NiFeGaO4 (Imma)

The starting structure is Materials Project mp-1224929.

VASP relaxed the atoms and the lattice in PBE+U, with PBE PAW potentials (O, Fe_pv, Ni_pv, Ga_d), a 520 eV cutoff, Gaussian smearing of 0.05 eV, U = 5.3 eV on Fe d, U = 6.2 eV on Ni d and 5×5×5 k-points along the computed cell's own vectors. r2SCAN was run once at that geometry, with no U, from the same starting spins. The spins are collinear and spin–orbit coupling is left out, so no moment has an orbital part. An atom's moment is the part within a sphere round it, so the atoms' moments needn't add up to the cell's. In a test, such moments on V to Ni lay typically 0.2 to 0.4 μB from measured ordered moments. In a test, a search of spin orders like the one below ended with antiparallel spins for three in four known antiferromagnets, and with parallel ones for seven in eight ferromagnets.

Computing times, on virtual CPUs of a shared server
Method | k-points | Work | Runs | Total CPU time
PBE+U (VASP) | 5×5×5 | 1 cell of 14 atoms, relaxed | 12 | 1.9 h
r2SCAN (VASP) | 5×5×5 | 1 cell of 14 atoms, fixed geometry | 1 | 23 min
A total includes any relaxation, mostly from another method's geometry, and further runs for band edges, spin states, other properties or references, whose cells and meshes can differ.

The PBE+U formation energy is against the pure elements, each relaxed by the same method but with no U on Fe or Ni. It includes the fitted corrections of Wang et al. (2021) that the Materials Project uses: −0.687 eV for each O, −2.256 eV for each Fe and −2.541 eV for each Ni. In a test on known compounds, such values lay typically 0.05 eV per atom from measured enthalpies, and over 0.18 in one case of ten. It doesn't show whether the crystal is stable against other compounds.

The crystal is orthorhombic (Imma). Its 14-atom cell in extended XYZ format, in Å:
14
Lattice="-2.9664 2.9872 4.2048 2.9664 -2.9872 4.2048 2.9664 2.9872 -4.2048" pbc="T T T"
O 4.344 1.494 0.028
O 1.588 1.494 0.028
O 2.966 0.056 1.998
O 2.966 2.931 1.998
O -1.378 1.494 4.177
O 1.378 1.494 4.177
O 0 2.931 2.207
O 0 0.056 2.207
Fe 2.966 -1.494 3.102
Fe 0 4.481 1.103
Ni 1.483 1.494 2.102
Ni -1.483 1.494 2.102
Ga 0 0 4.205
Ga 2.966 0 0

Spin moments in μB, in the same order of atoms:
PBE+U: 0.08 0.08 0.08 0.08 0.08 0.08 0.08 0.08 4.22 4.22 −1.73 −1.73 0.04 0.04
r2SCAN: 0.09 0.09 0.08 0.08 0.09 0.09 0.08 0.08 3.99 3.99 −1.54 −1.54 0.04 0.04

Property | Method and value
Net spin moment of the 14-atom cell | PBE+U gives 6.00 μB, r2SCAN gives 6.00 μB
Formation energy | PBE+U gives −1.782 eV/atom
Volume | PBE+U gives 10.65 Å³ per atom

In PBE+U the state given has antiparallel spins that don't cancel, and a gap at the computed k-points. Its spins started with sizes of 5 μB on Fe and 3 μB on Ni. The crystal was first relaxed from a start with parallel spins, and two other patterns of signs were then tried at that geometry. The lower lay 88 meV per atom of Fe or Ni below the first state, so it was relaxed in its turn and is the one given. The first had parallel spins, with a net moment of 14.00 μB for this cell. An order that wasn't tried may lie lower. The relaxation kept the symmetry of the atoms and their starting spins. Any distortions of under 0.02 Å were then averaged out.